Crystal record: Zn2PI (Cm)

Zn2PI was derived from Mn2PI (C2/m; itself made from MnS by substitution) by replacing Mn by Zn.

PBE: plane-wave DFT (VASP), gave the structure

Computing times, on virtual CPUs of a shared server
Method | k-points | One run
PBE (VASP) | 11×11×6 | 2.4 min on 4 CPUs
One run is the wall time to compute the 4-atom cell from scratch, at fixed geometry with those k-points, plus any analysis of its bands, orbitals and charges, which differs between methods.

The cell's proportions changed by 32% as it relaxed. A machine-learned potential finds that this structure, once disturbed, distorts and gains at least 193 meV per atom. The density of states is a broadened average over interpolated bands, and can be 20% or more from the value at the Fermi level itself. The formation energy's elemental references include the I2 molecule and orthorhombic P.

Method | Formation energy (eV/atom) | Volume per atom (Å³) | Density of states at E_F (states/eV per atom)
PBE | −0.204 | 23.03 | 0.09

It has no band gap in PBE, and the states at the Fermi level are mainly P p and Zn s. The machine-learned potential PET-OMat-S has no result, as it relaxes the parent to another structure.

data_Zn2PI
_symmetry_space_group_name_H-M 'Cm'
_symmetry_Int_Tables_number 8
_cell_length_a 6.829
_cell_length_b 3.903
_cell_length_c 6.918
_cell_angle_alpha 90
_cell_angle_beta 92.82
_cell_angle_gamma 90
loop_
_atom_site_label
_atom_site_fract_x
_atom_site_fract_y
_atom_site_fract_z
P1 0.4542 0 0.0009
Zn1 0.1299 0 0.1412
Zn2 0.7759 0 0.8269
I1 0.14 0 0.5309